Relaxed structures: InSe

One point defect at a time was put into InSe: Se vacancy (site 1 of 2); In vacancy (site 2 of 2). The perfect cell has 32 atoms. Its lattice was held, and the atoms relaxed.

InSe (P-6m2), relaxed in PBE+D3(BJ) (GPAW):
{"group": "P-6m2", "cell": {"a": 4.024, "c": 16.557}, "sites": [["In", "2g", 0, 0, 0.084], ["In", "2i", "2/3", "1/3", 0.416], ["Se", "2g", 0, 0, 0.3384], ["Se", "2h", "1/3", "2/3", 0.1617]]}

A neutral Se vacancy (site 1 of 2) in InSe (P-6m2), 32-atom cell, relaxed in PBE+D3(BJ) (GPAW):
{"group": "P3m1", "cell": {"a": 8.049, "c": 16.557}, "sites": [["In", "1b", "1/3", "2/3", 0.0796], ["In", "1b", "1/3", "2/3", 0.9119], ["In", "1c", "2/3", "1/3", 0.4214], ["In", "1c", "2/3", "1/3", 0.5907], ["In", "3d", 0.1667, 0.3334, 0.4174], ["In", "3d", 0.1669, 0.3337, 0.5857], ["In", "3d", 0.2958, 0.1479, 0.9099], ["In", "3d", 0.3255, 0.1627, 0.0811], ["Se", "1a", 0, 0, 0.1655], ["Se", "1b", "1/3", "2/3", 0.3396], ["Se", "1b", "1/3", "2/3", 0.6633], ["Se", "3d", 0.3288, 0.1644, 0.6654], ["Se", "3d", 0.3364, 0.1682, 0.3411], ["Se", "3d", 0.5004, 0.0008, 0.1568], ["Se", "3d", 0.5022, 0.0043, 0.8389]]}

A neutral In vacancy (site 2 of 2) in InSe (P-6m2), 32-atom cell, spin-polarized, relaxed in PBE+D3(BJ) (GPAW):
{"group": "P3m1", "cell": {"a": 8.049, "c": 16.557}, "sites": [["In", "1a", 0, 0, 0.0027], ["In", "1b", "1/3", "2/3", 0.4186], ["In", "1b", "1/3", "2/3", 0.5869], ["In", "3d", 0.3325, 0.1663, 0.418], ["In", "3d", 0.3326, 0.1663, 0.5874], ["In", "3d", 0.5033, 0.0066, 0.9181], ["In", "3d", 0.5033, 0.0066, 0.0872], ["Se", "1a", 0, 0, 0.3392], ["Se", "1a", 0, 0, 0.6663], ["Se", "1c", "2/3", "1/3", 0.1695], ["Se", "1c", "2/3", "1/3", 0.8359], ["Se", "3d", 0.0011, 0.5005, 0.3401], ["Se", "3d", 0.0011, 0.5006, 0.6653], ["Se", "3d", 0.1443, 0.2886, 0.8726], ["Se", "3d", 0.1443, 0.2887, 0.1327]]}
